Computed properties of InBiV2O8 (I-4m2)

This crystal was modelled from BiVO4 (I41/amd) by replacing 50% of the Bi by In in an ordered pattern.

Our DFT code relaxed the cell in r2SCAN, with our DFT code's soft PAW datasets, plane waves to 500 eV, Gaussian smearing of 0.02 eV. A copy was also relaxed with the hybrid HSE06 (VASP) and PBEsol (our DFT code).

Computing times, on virtual CPUs of a shared AMD EPYC server
Method | k-points | One run
r2SCAN (our DFT code) | 5×5×5 | 44 s on 1 CPU
PBEsol (our DFT code) | 5×5×5 | 26 s on 1 CPU
r2SCAN+D3(BJ)-ATM (our DFT code) | 5×5×5 | 32 s on 1 CPU
mBEEF (VASP) | 5×5×5 | not given
DD-r2SCANH (our DFT code) | 3×3×3 | 86 s on 1 CPU
HSE06 (VASP) | 3×3×3 | not given
One run is the wall time to compute the 12-atom cell from scratch, at fixed geometry with those k-points, plus any analysis of its bands, orbitals and charges, which differs between methods. One run of DD-r2SCANH (our DFT code) leaves out the run for its permittivity. Semilocal runs correct the energies, forces and stresses of HSE06 (VASP) for a coarse k-mesh, and a single run's time leaves them out.

A machine-learned potential finds that this structure, once disturbed, distorts and gains at least 5 meV per atom. Spin-orbit coupling is left out of the properties listed below, though the crystal holds Bi. The HSE06 k-mesh is coarse, which can put its gap about 0.05 eV off.

data_InBiV2O8
_symmetry_space_group_name_H-M 'I-4m2'
_symmetry_Int_Tables_number 119
_cell_length_a 7.066
_cell_length_b 7.066
_cell_length_c 6.364
_cell_angle_alpha 90
_cell_angle_beta 90
_cell_angle_gamma 90
loop_
_atom_site_label
_atom_site_fract_x
_atom_site_fract_y
_atom_site_fract_z
O1 0 0.1922 0.3341
O2 0.3179 0 0.0743
V1 0 0 0.5
V2 0.5 0 0.25
In1 0 0.5 0.25
Bi1 0 0 0

Band gap (eV): r2SCAN gives 2.48, HSE06 gives 3.41, PBEsol gives 2.03
Formation energy (eV/atom): r2SCAN gives −2.139, HSE06 gives −2.022, PBEsol gives −1.997
Volume per atom (Å³): r2SCAN gives 13.24, HSE06 gives 13.23, PBEsol gives 13.20
Harmonic-mean electron mass (m_e): r2SCAN gives 2.877, HSE06 gives 2.528, PBEsol gives 2.109
Harmonic-mean hole mass (m_e): r2SCAN gives 1.34, HSE06 gives 1.29, PBEsol gives 1.29
Long-wavelength refractive index: r2SCAN gives 2.26, PBEsol gives 2.37

In r2SCAN the gap is indirect; the valence edge is mainly O p; the conduction edge is mainly V d and In s.

At 0 K, r2SCAN finds it unstable, with imaginary vibration at the zone centre (down to 26i cm⁻¹).